Relaxed structures: GeO2

One point defect at a time was put into strained GeO2: O vacancy; Ge vacancy; O interstitial. The perfect cell has 24 atoms. Its lattice was held, and the atoms relaxed.

A neutral O vacancy in GeO2 (P42/mnm), under -2% of biaxial strain in the (001) plane, 24-atom cell, relaxed in PBE (VASP):
23
Lattice="-4.3964 4.3964 0 -4.3964 -4.3964 0 -4.3964 0 5.8933" pbc="T T T"
Ge -4.397 -0.001 -0.001
Ge -6.65 2.143 1.41
O -5.209 -3.5 1.468
Ge -6.588 -2.192 1.476
O -3.57 -0.878 1.458
O -7.896 -0.812 1.468
O -5.274 0.826 1.458
O -7.46 -3.064 2.913
Ge -8.812 -0.019 2.948
Ge -4.409 -0.013 2.942
O -5.756 3.036 2.899
O -5.752 -1.356 2.986
O -7.465 1.327 2.98
O -7.969 -0.883 4.434
O -9.675 0.823 4.434
O -5.206 0.898 4.421
Ge -6.587 2.205 4.408
O -7.894 3.587 4.421
Ge -6.633 -2.237 4.467
Ge -8.788 -4.392 5.892
O -10.141 -1.349 5.891
O -5.714 -1.318 5.889
O -7.45 1.343 5.89

A neutral Ge vacancy in GeO2 (P42/mnm), under -2% of biaxial strain in the (001) plane, 24-atom cell, spin-polarized, relaxed in PBE (VASP):
{"group": "Immm", "cell": {"a": 6.217, "b": 6.217, "c": 11.787}, "sites": [["Ge", "2b", 0, 0.5, 0.5], ["Ge", "4i", 0, 0, 0.124], ["Ge", "4i", 0, 0, 0.3751], ["Ge", "4j", 0, 0.5, 0.2455], ["O", "4e", 0.1949, 0, 0], ["O", "4f", 0.1896, 0, 0.5], ["O", "8l", 0, 0.2972, 0.1314], ["O", "8l", 0, 0.3064, 0.375], ["O", "8m", 0.1961, 0, 0.252]]}

A neutral O interstitial in GeO2 (P42/mnm), under -2% of biaxial strain in the (001) plane, 24-atom cell, relaxed in PBE (VASP):
25
Lattice="-4.3964 4.3964 0 -4.3964 -4.3964 0 -4.3964 0 5.8933" pbc="T T T"
O -3.08 -0.347 0.917
O -5.225 -3.5 1.433
Ge -6.583 -2.17 1.428
O -7.902 -0.806 1.434
O -5.2 0.802 1.451
Ge -6.498 2.095 1.462
O -3.713 -1.26 1.851
O -7.476 -3.032 2.895
Ge -8.751 0.024 2.878
O -5.7 3.056 2.876
O -5.811 -1.292 2.957
Ge -4.442 0.044 3.013
O -7.315 1.236 2.975
O -7.981 -0.844 4.34
O -9.685 0.885 4.293
Ge -6.64 -2.15 4.388
Ge -6.558 2.29 4.38
O -7.885 3.642 4.408
O -5.245 0.896 4.457
Ge -8.834 0.14 5.729
O -7.492 1.562 5.775
O -9.983 2.928 5.841
O -7.425 -3.02 5.883
O -10.071 -1.278 5.867
Ge -13.175 -0.001 5.881
